Relaxed structures: K2Mn2O3

Biaxial strain was applied to K2Mn2O3 in the (100) plane. Positive strain is tensile. Indices refer to the conventional cell of the ordered crystal (P21/c). The atoms and the rest of the lattice relaxed, so that the only stress is the imposed one.

K2Mn2O3 (P21/c), spin-polarized, relaxed in PBE (VASP):
{"group": "P2_1/c", "cell": {"a": 6.083, "b": 6.453, "c": 6.551, "beta": 115.4}, "sites": [["K", "4e", 0.1831, 0.6372, 0.9272], ["Mn", "4e", 0.3317, 0.1165, 0.0728], ["O", "2a", 0, 0, 0], ["O", "4e", 0.4118, 0.1322, 0.7904]]}

K2Mn2O3 (P21/c), -0.75% biaxial strain in the (100) plane, spin-polarized, relaxed in PBE (VASP):
{"group": "P2_1/c", "cell": {"a": 6.104, "b": 6.404, "c": 6.502, "beta": 114.85}, "sites": [["K", "4e", 0.1861, 0.6365, 0.9287], ["Mn", "4e", 0.3298, 0.1169, 0.071], ["O", "2a", 0, 0, 0], ["O", "4e", 0.414, 0.1314, 0.7897]]}

K2Mn2O3 (P21/c), -1.5% biaxial strain in the (100) plane, spin-polarized, relaxed in PBE (VASP):
{"group": "P2_1/c", "cell": {"a": 6.125, "b": 6.356, "c": 6.452, "beta": 114.29}, "sites": [["K", "4e", 0.1892, 0.6359, 0.9302], ["Mn", "4e", 0.3279, 0.1173, 0.0692], ["O", "2a", 0, 0, 0], ["O", "4e", 0.4167, 0.1306, 0.7891]]}

K2Mn2O3 (P21/c), -2.25% biaxial strain in the (100) plane, spin-polarized, relaxed in PBE (VASP):
{"group": "P2_1/c", "cell": {"a": 6.146, "b": 6.308, "c": 6.403, "beta": 113.73}, "sites": [["K", "4e", 0.192, 0.6353, 0.9316], ["Mn", "4e", 0.326, 0.1177, 0.0673], ["O", "2a", 0, 0, 0], ["O", "4e", 0.4193, 0.1299, 0.7885]]}

K2Mn2O3 (P21/c), -2.25% biaxial strain in the (100) plane, other dimensions held, spin-polarized, relaxed in PBE (VASP):
{"group": "P2_1/c", "cell": {"a": 6.058, "b": 6.308, "c": 6.403, "beta": 114.89}, "sites": [["K", "4e", 0.1863, 0.6377, 0.9282], ["Mn", "4e", 0.3285, 0.1195, 0.0688], ["O", "2a", 0, 0, 0], ["O", "4e", 0.4129, 0.1265, 0.7857]]}
